Relaxed structures: Ge

In pure Ge, one Ge atom in 32 was replaced by N or P. All runs used one cell of 32 atoms, in which the atoms and the lattice relaxed.

N substituting for Ge in Ge (Fd-3m), 1 in 32, relaxed in PBEsol (GPAW):
{"group": "I-43m", "cell": {"a": 11.25}, "sites": [["Ge", "6b", 0, 0, 0.5], ["Ge", "8c", 0.108, 0.108, 0.892], ["Ge", "24g", 0.0013, 0.2443, 0.2443], ["Ge", "24g", 0.1245, 0.3719, 0.6281], ["N", "2a", 0, 0, 0]]}

P substituting for Ge in Ge (Fd-3m), 1 in 32, relaxed in PBEsol (GPAW):
{"group": "I-43m", "cell": {"a": 11.377}, "sites": [["Ge", "6b", 0, 0, 0.5], ["Ge", "8c", 0.1232, 0.1232, 0.8768], ["Ge", "24g", 0.0019, 0.2491, 0.2491], ["Ge", "24g", 0.1243, 0.3741, 0.6259], ["P", "2a", 0, 0, 0]]}
